Zr6AlC (R-3)

Zr6AlC was derived from Zr6AlO (R-3) by replacing O by C.

The geometry is from r2SCAN (our DFT code, 500 eV cutoff) under symmetry constraints. Values from the hybrid HSE06 (our DFT code), PBEsol (our DFT code) and the machine-learned potential MACE-MPA-0 follow a separate relaxation.

Computing times, on virtual CPUs of a shared AMD EPYC server
Method | k-points | One run
r2SCAN (our DFT code) | 8×8×8 | 75 s on 1 CPU
PBEsol (our DFT code) | 8×8×8 | 47 s on 1 CPU
mBEEF (VASP) | 8×8×8 | not given
r2SCAN+D3(BJ) (our DFT code) | 8×8×8 | 65 s on 2 CPUs
HSE06 (our DFT code) | 7×7×7 | 37 s on 8 CPUs
MACE-MPA-0 | n/a | under 1 s on 1 CPU
One run is the wall time to compute the 8-atom cell from scratch, at fixed geometry with those k-points, plus any analysis of its bands, orbitals and charges, which differs between methods.

The formation energy's elemental references include diamond-cubic C. HSE06 tends to make a metal's bands too wide and its moments too large, so a GGA is often nearer to measurement. The density of states is a broadened average over interpolated bands, and can be 20% or more from the value at the Fermi level itself.

Trigonal, R-3 (No. 148, hexagonal axes), with a = 8.542 Å, c = 7.770 Å
C 3b (0, 0, 1/2)
Al 3a (0, 0, 0)
Zr 18f (0.1614, 0.4208, 0.002)

Property | Method and value
Formation energy (eV/atom) | r2SCAN gives −0.342, HSE06 gives −0.335, PBEsol gives −0.304, MACE-MPA-0 gives −0.307
Volume per atom (Å³) | r2SCAN gives 20.46, HSE06 gives 20.44, PBEsol gives 19.72, MACE-MPA-0 gives 19.87
Bulk modulus (GPa) | PBEsol gives 105, MACE-MPA-0 gives 94
Density of states at E_F (states/eV per atom) | r2SCAN gives 0.94, HSE06 gives 0.71, PBEsol gives 1.01
Shear modulus (GPa) | PBEsol gives 36, MACE-MPA-0 gives 31
Debye temperature from elasticity (K) | PBEsol gives 300, MACE-MPA-0 gives 279
Highest phonon at Γ (cm⁻¹) | HSE06 gives 576, PBEsol gives 573, MACE-MPA-0 gives 465

It has no band gap in r2SCAN, and the states at the Fermi level are mainly Zr d. It has none in HSE06 either.

At 0 K, r2SCAN finds no imaginary vibration in a supercell of 64 atoms.